Relaxed structures: NbW

Films of NbW were cut with (100) or (110) faces. Each has the bulk's composition, and bare surfaces. Indices refer to the conventional cell of the ordered crystal (P4/nmm). On the cubic axes of the simpler crystal in which Nb and W aren't told apart, (100) is of the type {110} and (110) is of the type {100}. The in-plane lattice was held at the bulk's, and all atoms relaxed.

NbW (P4/nmm), relaxed in r2SCAN:
{"group": "P4/nmm", "origin": 2, "cell": {"a": 4.55, "c": 6.48}, "sites": [["Nb", "2a", 0.25, 0.75, 0], ["Nb", "2c", 0.25, 0.25, 0.7461], ["W", "2b", 0.25, 0.75, 0.5], ["W", "2c", 0.25, 0.25, 0.2574]]}

NbW (P4/nmm), relaxed in PBEsol:
{"group": "P4/nmm", "origin": 2, "cell": {"a": 4.524, "c": 6.425}, "sites": [["Nb", "2a", 0.25, 0.75, 0], ["Nb", "2c", 0.25, 0.25, 0.7468], ["W", "2b", 0.25, 0.75, 0.5], ["W", "2c", 0.25, 0.25, 0.2563]]}

NbW (P4/nmm), relaxed in r2SCAN+SOC:
{"group": "P4/nmm", "origin": 2, "cell": {"a": 4.551, "c": 6.48}, "sites": [["Nb", "2a", 0.25, 0.75, 0], ["Nb", "2c", 0.25, 0.25, 0.7463], ["W", "2b", 0.25, 0.75, 0.5], ["W", "2c", 0.25, 0.25, 0.2574]]}

The (100) surface of NbW (P4/nmm), 11.3 Å film, relaxed in r2SCAN:
20
Lattice="4.5496 0 0 0 6.4807 0 0 0 22.0485" pbc="T T F"
Nb 2.275 0.029 6.439
Nb 0 4.798 6.44
W 0 1.684 6.593
W 2.275 3.213 6.593
W 2.275 4.827 8.723
Nb 0 6.476 8.721
Nb 2.275 1.639 8.751
W 0 3.247 8.75
Nb 2.275 0.002 11.024
W 0 1.661 11.024
W 2.275 3.249 11.024
Nb 0 4.846 11.024
Nb 2.275 1.639 13.297
W 0 3.247 13.298
W 2.275 4.827 13.326
Nb 0 6.476 13.328
W 0 1.684 15.455
W 2.275 3.213 15.455
Nb 2.275 0.029 15.609
Nb 0 4.798 15.608

The (100) surface of NbW (P4/nmm), 11.3 Å film, relaxed in PBEsol:
20
Lattice="4.5242 0 0 0 6.4248 0 0 0 22.0485" pbc="T T F"
Nb 2.262 0.026 6.477
Nb 0 4.765 6.479
W 0 1.663 6.616
W 2.262 3.186 6.618
W 2.262 4.791 8.739
Nb 0 6.42 8.738
Nb 2.262 1.62 8.766
W 0 3.22 8.766
Nb 2.262 0.003 11.024
W 0 1.643 11.024
W 2.262 3.22 11.024
Nb 0 4.808 11.024
Nb 2.262 1.62 13.282
W 0 3.22 13.282
W 2.262 4.791 13.31
Nb 0 6.42 13.311
W 0 1.663 15.433
W 2.262 3.186 15.431
Nb 2.262 0.026 15.571
Nb 0 4.765 15.57

The (100) surface of NbW (P4/nmm), 11.3 Å film, relaxed in r2SCAN+SOC:
20
Lattice="4.5513 0 0 0 6.4801 0 0 0 22.0485" pbc="T T F"
Nb 2.276 0.031 6.436
Nb 0 4.8 6.439
W 0 1.683 6.593
W 2.276 3.214 6.596
W 2.276 4.827 8.723
Nb 0 6.474 8.721
Nb 2.276 1.636 8.752
W 0 3.247 8.751
Nb 2.276 0.002 11.024
W 0 1.662 11.024
W 2.276 3.248 11.024
Nb 0 4.847 11.024
Nb 2.276 1.636 13.296
W 0 3.247 13.297
W 2.276 4.827 13.325
Nb 0 6.474 13.328
W 0 1.683 15.456
W 2.276 3.214 15.453
Nb 2.276 0.031 15.612
Nb 0 4.8 15.609

The (110) surface of NbW (P4/nmm), 11.2 Å film, relaxed in r2SCAN:
28
Lattice="6.4807 0 0 0 6.4341 0 0 0 22.5973" pbc="T T F"
Nb 0 0 6.477
Nb 0 3.217 6.477
W 3.24 0 6.739
W 3.24 3.217 6.739
W 1.648 1.609 8.044
Nb 4.846 1.609 8.043
Nb 1.635 4.826 8.043
W 4.832 4.826 8.044
Nb 0 0 9.681
W 3.24 0 9.721
Nb 0 3.217 9.681
W 3.24 3.217 9.721
Nb 1.632 1.609 11.299
W 4.819 1.609 11.299
W 1.661 4.826 11.299
Nb 4.849 4.826 11.299
Nb 0 0 12.916
W 3.24 0 12.876
Nb 0 3.217 12.916
W 3.24 3.217 12.876
W 1.648 1.609 14.554
Nb 4.846 1.609 14.554
Nb 1.635 4.826 14.554
W 4.832 4.826 14.554
W 3.24 0 15.858
W 3.24 3.217 15.858
Nb 0 0 16.121
Nb 0 3.217 16.121

The (110) surface of NbW (P4/nmm), 11.2 Å film, relaxed in PBEsol:
28
Lattice="6.4248 0 0 0 6.3982 0 0 0 22.5973" pbc="T T F"
Nb 0 0 6.497
Nb 0 3.199 6.497
W 3.212 0 6.754
W 3.212 3.199 6.754
W 1.629 1.6 8.067
Nb 4.811 1.6 8.065
Nb 1.614 4.799 8.065
W 4.796 4.799 8.067
Nb 0 0 9.687
W 3.212 0 9.725
Nb 0 3.199 9.687
W 3.212 3.199 9.725
Nb 1.615 1.6 11.299
W 4.785 1.6 11.299
W 1.64 4.799 11.299
Nb 4.81 4.799 11.299
Nb 0 0 12.91
W 3.212 0 12.872
Nb 0 3.199 12.91
W 3.212 3.199 12.872
W 1.629 1.6 14.53
Nb 4.811 1.6 14.532
Nb 1.614 4.799 14.532
W 4.796 4.799 14.53
W 3.212 0 15.843
W 3.212 3.199 15.843
Nb 0 0 16.1
Nb 0 3.199 16.1

The (110) surface of NbW (P4/nmm), 11.2 Å film, relaxed in r2SCAN+SOC:
28
Lattice="6.4801 0 0 0 6.4365 0 0 0 22.5973" pbc="T T F"
Nb 0 0 6.493
Nb 0 3.218 6.493
W 3.24 0 6.734
W 3.24 3.218 6.734
W 1.649 1.609 8.049
Nb 4.849 1.609 8.046
Nb 1.631 4.827 8.046
W 4.831 4.827 8.049
Nb 0 0 9.681
W 3.24 0 9.719
Nb 0 3.218 9.681
W 3.24 3.218 9.719
Nb 1.633 1.609 11.299
W 4.817 1.609 11.299
W 1.663 4.827 11.299
Nb 4.847 4.827 11.299
Nb 0 0 12.916
W 3.24 0 12.879
Nb 0 3.218 12.916
W 3.24 3.218 12.879
W 1.649 1.609 14.548
W 4.831 4.827 14.548
Nb 4.849 1.609 14.551
Nb 1.631 4.827 14.551
W 3.24 0 15.863
W 3.24 3.218 15.863
Nb 0 0 16.104
Nb 0 3.218 16.104
